Relaxed structures: GdCoSi3

In GdCoSi3, one Si atom in 15 (5-fold site) was replaced by Al, Ni or Bi. All runs used one cell of 25 atoms, in which the atoms and the lattice relaxed.

GdCoSi3 (I4mm), spin-polarized, relaxed in PBEsol:
{"group": "I4mm", "cell": {"a": 4.029, "c": 9.463}, "sites": [["Co", "2a", 0, 0, 0.3416], ["Gd", "2a", 0, 0, 0.9987], ["Si", "2a", 0, 0, 0.5732], ["Si", "4b", 0, 0.5, 0.2409]]}

GdCoSi3 (I4mm), spin-polarized, relaxed in r2SCAN:
{"group": "I4mm", "cell": {"a": 4.053, "c": 9.511}, "sites": [["Co", "2a", 0, 0, 0.3414], ["Gd", "2a", 0, 0, 0.9989], ["Si", "2a", 0, 0, 0.5736], ["Si", "4b", 0, 0.5, 0.2406]]}

Al substituting for Si (5-fold site) in GdCoSi3 (I4mm), 1 in 15, spin-polarized, relaxed in PBEsol:
{"group": "I4", "cell": {"a": 9.031, "c": 9.494}, "sites": [["Al", "2a", 0, 0, 0.5773], ["Co", "2a", 0, 0, 0.3364], ["Co", "8c", 0.0998, 0.3019, 0.8419], ["Gd", "2a", 0, 0, 0.9955], ["Gd", "8c", 0.101, 0.3024, 0.4982], ["Si", "4b", 0, 0.5, 0.2405], ["Si", "8c", 0.0999, 0.8001, 0.2412], ["Si", "8c", 0.1001, 0.2999, 0.0724], ["Si", "8c", 0.1043, 0.7927, 0.7427]]}

Al substituting for Si (5-fold site) in GdCoSi3 (I4mm), 1 in 15, spin-polarized, relaxed in r2SCAN:
{"group": "I4", "cell": {"a": 9.084, "c": 9.542}, "sites": [["Al", "2a", 0, 0, 0.5791], ["Co", "2a", 0, 0, 0.3364], ["Co", "8c", 0.1, 0.3022, 0.8418], ["Gd", "2a", 0, 0, 0.995], ["Gd", "8c", 0.1008, 0.3018, 0.4985], ["Si", "4b", 0, 0.5, 0.2405], ["Si", "8c", 0.0996, 0.2999, 0.0727], ["Si", "8c", 0.1001, 0.8004, 0.2409], ["Si", "8c", 0.1051, 0.7912, 0.7423]]}

Ni substituting for Si (5-fold site) in GdCoSi3 (I4mm), 1 in 15, spin-polarized, relaxed in PBEsol:
{"group": "I4", "cell": {"a": 8.955, "c": 9.463}, "sites": [["Co", "2a", 0, 0, 0.3486], ["Co", "8c", 0.1015, 0.301, 0.8407], ["Gd", "2a", 0, 0, 0.992], ["Gd", "8c", 0.1008, 0.299, 0.4954], ["Ni", "2a", 0, 0, 0.6104], ["Si", "4b", 0, 0.5, 0.2398], ["Si", "8c", 0.0981, 0.8026, 0.241], ["Si", "8c", 0.0991, 0.8007, 0.7375], ["Si", "8c", 0.1013, 0.3005, 0.0717]]}

Ni substituting for Si (5-fold site) in GdCoSi3 (I4mm), 1 in 15, spin-polarized, relaxed in r2SCAN:
{"group": "I4", "cell": {"a": 9.004, "c": 9.524}, "sites": [["Co", "2a", 0, 0, 0.3456], ["Co", "8c", 0.1014, 0.3013, 0.8406], ["Gd", "2a", 0, 0, 0.9918], ["Gd", "8c", 0.1005, 0.2982, 0.4957], ["Ni", "2a", 0, 0, 0.6136], ["Si", "4b", 0, 0.5, 0.2396], ["Si", "8c", 0.098, 0.8022, 0.2404], ["Si", "8c", 0.0996, 0.7999, 0.7378], ["Si", "8c", 0.1011, 0.3007, 0.0719]]}

Bi substituting for Si (5-fold site) in GdCoSi3 (I4mm), 1 in 15, spin-polarized, relaxed in PBEsol:
{"group": "I4", "cell": {"a": 9.162, "c": 9.551}, "sites": [["Bi", "2a", 0, 0, 0.5769], ["Co", "2a", 0, 0, 0.3218], ["Co", "8c", 0.1009, 0.3025, 0.8398], ["Gd", "2a", 0, 0, 0.9941], ["Gd", "8c", 0.1002, 0.3099, 0.5023], ["Si", "4b", 0, 0.5, 0.2409], ["Si", "8c", 0.0972, 0.7979, 0.2376], ["Si", "8c", 0.1024, 0.2982, 0.0706], ["Si", "8c", 0.112, 0.7768, 0.7501]]}

Bi substituting for Si (5-fold site) in GdCoSi3 (I4mm), 1 in 15, spin-polarized, relaxed in r2SCAN:
{"group": "I4", "cell": {"a": 9.222, "c": 9.602}, "sites": [["Bi", "2a", 0, 0, 0.5762], ["Co", "2a", 0, 0, 0.3209], ["Co", "8c", 0.1009, 0.3027, 0.8399], ["Gd", "2a", 0, 0, 0.9938], ["Gd", "8c", 0.1, 0.3104, 0.5028], ["Si", "4b", 0, 0.5, 0.2413], ["Si", "8c", 0.0986, 0.7986, 0.2374], ["Si", "8c", 0.1023, 0.2982, 0.0712], ["Si", "8c", 0.1127, 0.7756, 0.7493]]}
